Relaxed structures: AlB2P3

In AlB2P3, every Al atom was replaced by Sc, In or Sb. Each began in the structure of AlB2P3, and the atoms and the lattice relaxed within its symmetry.

SbB2P3 (Cmcm), unstable to distortion according to a learned potential, relaxed in rev-vdW-DF2 (VASP):
{"group": "Cmcm", "cell": {"a": 3.159, "b": 23.333, "c": 5.91}, "sites": [["B", "4c", 0, 0.1846, 0.25], ["B", "4c", 0, 0.4372, 0.75], ["P", "4c", 0, 0.1045, 0.25], ["P", "4c", 0, 0.274, 0.75], ["P", "4c", 0, 0.4828, 0.25], ["Sb", "4c", 0, 0.1667, 0.75]]}
